Relaxed structures: MgInAlO4

In MgInAlO4, every Mg atom was replaced by Zn or Cd. Each began in the structure of MgInAlO4, and the atoms and the lattice relaxed within its symmetry.

ZnInAlO4 (R3m), relaxed in PBE (VASP):
{"group": "R3m", "cell": {"a": 3.295, "c": 25.956}, "sites": [["Al", "3a", 0, 0, 0.7871], ["In", "3a", 0, 0, 0.0046], ["O", "3a", 0, 0, 0.1203], ["O", "3a", 0, 0, 0.2952], ["O", "3a", 0, 0, 0.7141], ["O", "3a", 0, 0, 0.8603], ["Zn", "3a", 0, 0, 0.2184]]}

CdInAlO4 (R3m), held on the lattice of MgInAlO4, relaxed in PBE (VASP):
{"group": "R3m", "cell": {"a": 3.316, "c": 25.397}, "sites": [["Al", "3a", 0, 0, 0.2162], ["Cd", "3a", 0, 0, 0.7785], ["In", "3a", 0, 0, 0.9904], ["O", "3a", 0, 0, 0.1464], ["O", "3a", 0, 0, 0.2868], ["O", "3a", 0, 0, 0.697], ["O", "3a", 0, 0, 0.8848]]}
